Computed properties of MgInGa4Se8 (F-43m)

MgInGa4Se8 was built from MgGa5O8 (F-43m) by replacing 20% of the Ga by In in an ordered pattern, then replacing O by Se.

r2SCAN: meta-GGA DFT (our DFT code), gave the structure
HSE06: hybrid DFT (our DFT code), relaxed for itself
PBEsol: plane-wave DFT (our DFT code), relaxed for itself
MACE-MPA-0: machine-learned potential, relaxed for itself

Computing times, on virtual CPUs of a shared AMD EPYC server
Method | k-points | One run
r2SCAN (our DFT code) | 6×6×6 | 91 s on 1 CPU
PBEsol (our DFT code) | 6×6×6 | 48 s on 1 CPU
r2SCAN (our DFT code, second run) | 6×6×6 | 66 s on 1 CPU
MS-PBEl (VASP) | 6×6×6 | not given
HSE12s (our DFT code) | 6×6×6 | 67 s on 16 CPUs
HSE06 (our DFT code) | 6×6×6 | 61 s on 16 CPUs
MACE-MPA-0 | n/a | under 1 s on 1 CPU
One run is the wall time to compute the 14-atom cell from scratch, at fixed geometry with those k-points, plus any analysis of its bands, orbitals and charges, which differs between methods.

HSE06 tends to make a metal's bands too wide and its moments too large, so a GGA is often nearer to measurement. The density of states is a broadened average over interpolated bands, and can be 20% or more from the value at the Fermi level itself.

The crystal is cubic, F-43m (No. 216), with a = 10.966 Å. Its sites are Se 16e (0.1128, 0.1128, 0.3872), 16e (0.1346, 0.1346, 0.8654); Mg 4a (0, 0, 0); In 4c (1/4, 1/4, 1/4); Ga 16e (0.1288, 0.1288, 0.6288).

Property | Method and value
Formation energy (eV/atom) | r2SCAN gives −0.649, HSE06 gives −0.625, PBEsol gives −0.536, MACE-MPA-0 gives −0.550
Volume per atom (Å³) | r2SCAN gives 23.55, HSE06 gives 23.48, PBEsol gives 23.23, MACE-MPA-0 gives 24.24
Bulk modulus (GPa) | HSE06 gives 62, PBEsol gives 61, MACE-MPA-0 gives 58
Density of states within 0.4 eV of E_F (states/eV per atom) | r2SCAN gives 0.19, HSE06 gives 0.17, PBEsol gives 0.19
Shear modulus (GPa) | HSE06 gives 15, PBEsol gives 13, MACE-MPA-0 gives 13
Highest phonon at Γ (cm⁻¹) | r2SCAN gives 278, HSE06 gives 275, PBEsol gives 277, MACE-MPA-0 gives 239

It has no band gap in r2SCAN, and the states at the Fermi level are mainly Se p and Ga s. It has none in HSE12s or HSE06 either.

At 0 K, r2SCAN finds no imaginary vibration at the zone centre.